Relaxed structures: SrCu2SiS4

In SrCu2SiS4, every Sr atom was replaced by Ca or Ba. Each began in the structure of SrCu2SiS4, and the atoms and the lattice relaxed within its symmetry.

SrCu2SiS4 (I-42m), relaxed in PBEsol+D3(BJ) (SIESTA):
{"group": "I-42m", "cell": {"a": 6.207, "c": 7.623}, "sites": [["Cu", "4d", 0, 0.5, 0.25], ["S", "8i", 0.1979, 0.1979, 0.3384], ["Si", "2b", 0, 0, 0.5], ["Sr", "2a", 0, 0, 0]]}

BaCu2SiS4 (I-42m), unstable to distortion according to a learned potential, relaxed in PBEsol (our DFT code):
{"group": "I-42m", "cell": {"a": 6.215, "c": 8.315}, "sites": [["Ba", "2a", 0, 0, 0], ["Cu", "4d", 0, 0.5, 0.25], ["S", "8i", 0.1918, 0.1918, 0.3425], ["Si", "2b", 0, 0, 0.5]]}

BaCu2SiS4 (I-42m), unstable to distortion according to a learned potential, relaxed in PBEsol+D3(BJ) (SIESTA):
{"group": "I-42m", "cell": {"a": 6.238, "c": 7.988}, "sites": [["Ba", "2a", 0, 0, 0], ["Cu", "4d", 0, 0.5, 0.25], ["S", "8i", 0.1934, 0.1934, 0.3395], ["Si", "2b", 0, 0, 0.5]]}

BaCu2SiS4 (I-42m), held on the lattice of SrCu2SiS4, relaxed in r2SCAN (our DFT code):
{"group": "I-42m", "cell": {"a": 6.208, "c": 8.194}, "sites": [["Ba", "2a", 0, 0, 0], ["Cu", "4d", 0, 0.5, 0.25], ["S", "8i", 0.1913, 0.1913, 0.3435], ["Si", "2b", 0, 0, 0.5]]}

BaCu2SiS4 (I-42m), held on the lattice of SrCu2SiS4, relaxed in PBEsol (our DFT code):
{"group": "I-42m", "cell": {"a": 6.137, "c": 8.143}, "sites": [["Ba", "2a", 0, 0, 0], ["Cu", "4d", 0, 0.5, 0.25], ["S", "8i", 0.193, 0.193, 0.341], ["Si", "2b", 0, 0, 0.5]]}

BaCu2SiS4 (I-42m), held on the lattice of SrCu2SiS4, relaxed in PBEsol+D3(BJ) (SIESTA):
{"group": "I-42m", "cell": {"a": 6.207, "c": 7.622}, "sites": [["Ba", "2a", 0, 0, 0], ["Cu", "4d", 0, 0.5, 0.25], ["S", "8i", 0.1956, 0.1956, 0.3381], ["Si", "2b", 0, 0, 0.5]]}
